Relaxed structures: InGaP2

A uniaxial stress strained InGaP2 along [1-100]. Positive strain is tensile. The atoms and the rest of the lattice relaxed, so that the only stress is the imposed one.

InGaP2 (P3m1), relaxed in LDA (VASP):
{"group": "P3m1", "cell": {"a": 3.954, "c": 6.546}, "sites": [["Ga", "1a", 0, 0, 0.0003], ["In", "1b", "1/3", "2/3", 0.5033], ["P", "1a", 0, 0, 0.3575], ["P", "1b", "1/3", "2/3", 0.8889]]}

InGaP2 (P3m1), -0.75% uniaxial strain along [1-100], relaxed in r2SCAN (VASP):
{"group": "Cm", "cell": {"a": 6.877, "b": 4.011, "c": 6.627, "beta": 90.01}, "sites": [["Ga", "2a", 0.1671, 0.5, 0.9989], ["In", "2a", 0.4999, 0.5, 0.497], ["P", "2a", 0.0012, 0, 0.1114], ["P", "2a", 0.1651, 0.5, 0.6427]]}

InGaP2 (P3m1), -0.75% uniaxial strain along [1-100], relaxed in PBEsol (Quantum ESPRESSO):
{"group": "Cm", "cell": {"a": 6.849, "b": 3.995, "c": 6.597, "beta": 90.01}, "sites": [["Ga", "2a", 0.1671, 0.5, 0.9995], ["In", "2a", 0.4999, 0.5, 0.4966], ["P", "2a", 0.0013, 0, 0.1114], ["P", "2a", 0.1651, 0.5, 0.6425]]}

InGaP2 (P3m1), -0.75% uniaxial strain along [1-100], relaxed in LDA (VASP):
{"group": "Cm", "cell": {"a": 6.798, "b": 3.965, "c": 6.554, "beta": 90.01}, "sites": [["Ga", "2a", 0.167, 0.5, 0.9995], ["In", "2a", 0.4999, 0.5, 0.4964], ["P", "2a", 0.0013, 0, 0.1113], ["P", "2a", 0.1651, 0.5, 0.6429]]}

InGaP2 (P3m1), -1.5% uniaxial strain along [1-100], relaxed in r2SCAN (VASP):
{"group": "Cm", "cell": {"a": 6.825, "b": 4.021, "c": 6.634, "beta": 90.02}, "sites": [["Ga", "2a", 0.1675, 0.5, 0.9988], ["In", "2a", 0.4998, 0.5, 0.4966], ["P", "2a", 0.0025, 0, 0.1116], ["P", "2a", 0.1635, 0.5, 0.643]]}

InGaP2 (P3m1), -1.5% uniaxial strain along [1-100], relaxed in PBEsol (Quantum ESPRESSO):
{"group": "Cm", "cell": {"a": 6.797, "b": 4.006, "c": 6.604, "beta": 90.02}, "sites": [["Ga", "2a", 0.1675, 0.5, 0.9993], ["In", "2a", 0.4998, 0.5, 0.4962], ["P", "2a", 0.0027, 0, 0.1116], ["P", "2a", 0.1634, 0.5, 0.6429]]}

InGaP2 (P3m1), -1.5% uniaxial strain along [1-100], relaxed in LDA (VASP):
{"group": "Cm", "cell": {"a": 6.747, "b": 3.976, "c": 6.561, "beta": 90.01}, "sites": [["Ga", "2a", 0.1674, 0.5, 0.9993], ["In", "2a", 0.4999, 0.5, 0.496], ["P", "2a", 0.0026, 0, 0.1114], ["P", "2a", 0.1635, 0.5, 0.6432]]}

InGaP2 (P3m1), -2.25% uniaxial strain along [1-100], relaxed in r2SCAN (VASP):
{"group": "Cm", "cell": {"a": 6.773, "b": 4.032, "c": 6.64, "beta": 90.03}, "sites": [["Ga", "2a", 0.1679, 0.5, 0.9986], ["In", "2a", 0.4997, 0.5, 0.4963], ["P", "2a", 0.0039, 0, 0.1118], ["P", "2a", 0.1618, 0.5, 0.6434]]}

InGaP2 (P3m1), -2.25% uniaxial strain along [1-100], relaxed in PBEsol (Quantum ESPRESSO):
{"group": "Cm", "cell": {"a": 6.746, "b": 4.017, "c": 6.611, "beta": 90.02}, "sites": [["Ga", "2a", 0.1679, 0.5, 0.9991], ["In", "2a", 0.4996, 0.5, 0.4959], ["P", "2a", 0.0042, 0, 0.1118], ["P", "2a", 0.1616, 0.5, 0.6432]]}

InGaP2 (P3m1), -2.25% uniaxial strain along [1-100], relaxed in LDA (VASP):
{"group": "Cm", "cell": {"a": 6.695, "b": 3.987, "c": 6.567, "beta": 90.02}, "sites": [["Ga", "2a", 0.1678, 0.5, 0.9992], ["In", "2a", 0.4998, 0.5, 0.4956], ["P", "2a", 0.004, 0, 0.1116], ["P", "2a", 0.1617, 0.5, 0.6436]]}

InGaP2 (P3m1), -2.25% uniaxial strain along [1-100], other dimensions held, relaxed in r2SCAN (VASP):
{"group": "Cm", "cell": {"a": 6.773, "b": 4.0, "c": 6.62, "beta": 90.0}, "sites": [["Ga", "2a", 0.1677, 0.5, 0.0013], ["In", "2a", 0.4997, 0.5, 0.5041], ["P", "2a", 0.003, 0, 0.8883], ["P", "2a", 0.163, 0.5, 0.3563]]}

InGaP2 (P3m1), -2.25% uniaxial strain along [1-100], other dimensions held, relaxed in PBEsol (Quantum ESPRESSO):
{"group": "Cm", "cell": {"a": 6.746, "b": 3.984, "c": 6.59, "beta": 90.0}, "sites": [["Ga", "2a", 0.1677, 0.5, 0.0007], ["In", "2a", 0.4996, 0.5, 0.5046], ["P", "2a", 0.0032, 0, 0.8883], ["P", "2a", 0.1628, 0.5, 0.3565]]}

InGaP2 (P3m1), -2.25% uniaxial strain along [1-100], other dimensions held, relaxed in LDA (VASP):
{"group": "Cm", "cell": {"a": 6.695, "b": 3.955, "c": 6.547, "beta": 90.0}, "sites": [["Ga", "2a", 0.1676, 0.5, 0.0007], ["In", "2a", 0.4997, 0.5, 0.5048], ["P", "2a", 0.0031, 0, 0.8884], ["P", "2a", 0.1629, 0.5, 0.3561]]}
